Crystal record: KNi2Hg9 (P6/mmm)

This crystal was built from KCo2Hg9 (P6/mmm; itself made from KNi2In9 by substitution) by replacing Co by Ni.

PBE: plane-wave DFT (VASP), gave the structure
MACE-MPA-0: machine-learned potential, relaxed for itself

Computing times, on virtual CPUs of a shared server
Method | k-points | One run
PBE (VASP) | 4×4×7 | 2.4 min on 2 CPUs
r2SCAN+rVV10 (VASP) | 4×4×7 | 7.6 min on 8 CPUs
MACE-MPA-0 | n/a | under 1 s on 1 CPU
One run is the wall time to compute the 12-atom cell from scratch, at fixed geometry with those k-points, plus any analysis of its bands, orbitals and charges, which differs between methods.

The density of states is a broadened average over interpolated bands, and can be 20% or more from the value at the Fermi level itself. The properties listed below are for a state with no moment on Ni.

Property | Method and value
Formation energy (eV/atom) | PBE gives 0.029, MACE-MPA-0 gives 0.033
Volume per atom (Å³) | PBE gives 25.03, MACE-MPA-0 gives 25.17
Bulk modulus (GPa) | MACE-MPA-0 gives 28
Density of states within 0.4 eV of E_F (states/eV per atom) | PBE gives 0.46

It has no band gap in PBE. Local-orbital PBEsol in the program SIESTA disagrees on the bulk modulus, giving 80 GPa.

At 0 K, local-orbital PBEsol in the program SIESTA finds no imaginary vibration at the zone centre, though MACE-MPA-0 finds a vibration that is very soft or unstable. In PBE it is unstable against its elements.

The crystal is hexagonal (P6/mmm). Its primitive cell in JSON:
{"lattice_angstrom": [[7.8465, 0.0, -4.5302], [-7.8465, 0.0, -4.5302], [0.0, 4.2257, 0.0]], "species": ["K", "Ni", "Ni", "Hg", "Hg", "Hg", "Hg", "Hg", "Hg", "Hg", "Hg", "Hg"], "fractional": [[0.0, 0.0, 0.0], [0.6667, 0.3333, 0.0], [0.3333, 0.6667, 0.0], [0.5913, 0.7957, 0.5], [0.7957, 0.2043, 0.5], [0.5, 0.0, 0.0], [0.4087, 0.2043, 0.5], [0.2043, 0.4087, 0.5], [0.7957, 0.5913, 0.5], [0.2043, 0.7957, 0.5], [0.0, 0.5, 0.0], [0.5, 0.5, 0.0]]}